Relaxed structures: AlBPSb

A uniaxial stress strained AlBPSb along [0001]. Positive strain is tensile. Indices refer to the conventional cell of the ordered crystal (P3m1). The atoms and the rest of the lattice relaxed, so that the only stress is the imposed one.

AlBPSb (P3m1), +0.8% uniaxial strain along [0001], relaxed in PBEsol (Quantum ESPRESSO):
{"group": "P3m1", "cell": {"a": 3.744, "c": 6.385}, "sites": [["Al", "1c", "2/3", "1/3", 0.9801], ["B", "1a", 0, 0, 0.5276], ["P", "1a", 0, 0, 0.8399], ["Sb", "1c", "2/3", "1/3", 0.4024]]}

AlBPSb (P3m1), +0.8% uniaxial strain along [0001], relaxed in PBEsol+SOC (VASP):
{"group": "P3m1", "cell": {"a": 3.749, "c": 6.393}, "sites": [["Al", "1c", "2/3", "1/3", 0.9797], ["B", "1a", 0, 0, 0.528], ["P", "1a", 0, 0, 0.8398], ["Sb", "1c", "2/3", "1/3", 0.4024]]}

AlBPSb (P3m1), +0.8% uniaxial strain along [0001], relaxed in r2SCAN (VASP):
{"group": "P3m1", "cell": {"a": 3.764, "c": 6.406}, "sites": [["Al", "1c", "2/3", "1/3", 0.9784], ["B", "1a", 0, 0, 0.5286], ["P", "1a", 0, 0, 0.8414], ["Sb", "1c", "2/3", "1/3", 0.4015]]}

AlBPSb (P3m1), +1.6% uniaxial strain along [0001], relaxed in PBEsol (Quantum ESPRESSO):
{"group": "P3m1", "cell": {"a": 3.74, "c": 6.435}, "sites": [["Al", "1c", "2/3", "1/3", 0.9802], ["B", "1a", 0, 0, 0.5282], ["P", "1a", 0, 0, 0.839], ["Sb", "1c", "2/3", "1/3", 0.4026]]}

AlBPSb (P3m1), +1.6% uniaxial strain along [0001], relaxed in PBEsol+SOC (VASP):
{"group": "P3m1", "cell": {"a": 3.745, "c": 6.444}, "sites": [["Al", "1c", "2/3", "1/3", 0.9798], ["B", "1a", 0, 0, 0.5286], ["P", "1a", 0, 0, 0.8389], ["Sb", "1c", "2/3", "1/3", 0.4026]]}

AlBPSb (P3m1), +1.6% uniaxial strain along [0001], relaxed in r2SCAN (VASP):
{"group": "P3m1", "cell": {"a": 3.76, "c": 6.456}, "sites": [["Al", "1c", "2/3", "1/3", 0.9785], ["B", "1a", 0, 0, 0.5292], ["P", "1a", 0, 0, 0.8406], ["Sb", "1c", "2/3", "1/3", 0.4017]]}

AlBPSb (P3m1), +2.4% uniaxial strain along [0001], relaxed in PBEsol (Quantum ESPRESSO):
{"group": "P3m1", "cell": {"a": 3.737, "c": 6.486}, "sites": [["Al", "1c", "2/3", "1/3", 0.9802], ["B", "1a", 0, 0, 0.5288], ["P", "1a", 0, 0, 0.8382], ["Sb", "1c", "2/3", "1/3", 0.4028]]}

AlBPSb (P3m1), +2.4% uniaxial strain along [0001], relaxed in PBEsol+SOC (VASP):
{"group": "P3m1", "cell": {"a": 3.741, "c": 6.495}, "sites": [["Al", "1c", "2/3", "1/3", 0.9798], ["B", "1a", 0, 0, 0.5292], ["P", "1a", 0, 0, 0.8381], ["Sb", "1c", "2/3", "1/3", 0.4028]]}

AlBPSb (P3m1), +2.4% uniaxial strain along [0001], relaxed in r2SCAN (VASP):
{"group": "P3m1", "cell": {"a": 3.757, "c": 6.507}, "sites": [["Al", "1c", "2/3", "1/3", 0.9785], ["B", "1a", 0, 0, 0.5297], ["P", "1a", 0, 0, 0.8398], ["Sb", "1c", "2/3", "1/3", 0.402]]}

AlBPSb (P3m1), +2.4% uniaxial strain along [0001], other dimensions held, relaxed in PBEsol (Quantum ESPRESSO):
{"group": "P3m1", "cell": {"a": 3.749, "c": 6.486}, "sites": [["Al", "1c", "2/3", "1/3", 0.9799], ["B", "1a", 0, 0, 0.5287], ["P", "1a", 0, 0, 0.8385], ["Sb", "1c", "2/3", "1/3", 0.4029]]}

AlBPSb (P3m1), +2.4% uniaxial strain along [0001], other dimensions held, relaxed in PBEsol+SOC (VASP):
{"group": "P3m1", "cell": {"a": 3.753, "c": 6.495}, "sites": [["Al", "1c", "2/3", "1/3", 0.9795], ["B", "1a", 0, 0, 0.5292], ["P", "1a", 0, 0, 0.8384], ["Sb", "1c", "2/3", "1/3", 0.403]]}

AlBPSb (P3m1), +2.4% uniaxial strain along [0001], other dimensions held, relaxed in r2SCAN (VASP):
{"group": "P3m1", "cell": {"a": 3.767, "c": 6.507}, "sites": [["Al", "1c", "2/3", "1/3", 0.9782], ["B", "1a", 0, 0, 0.5297], ["P", "1a", 0, 0, 0.8401], ["Sb", "1c", "2/3", "1/3", 0.4021]]}
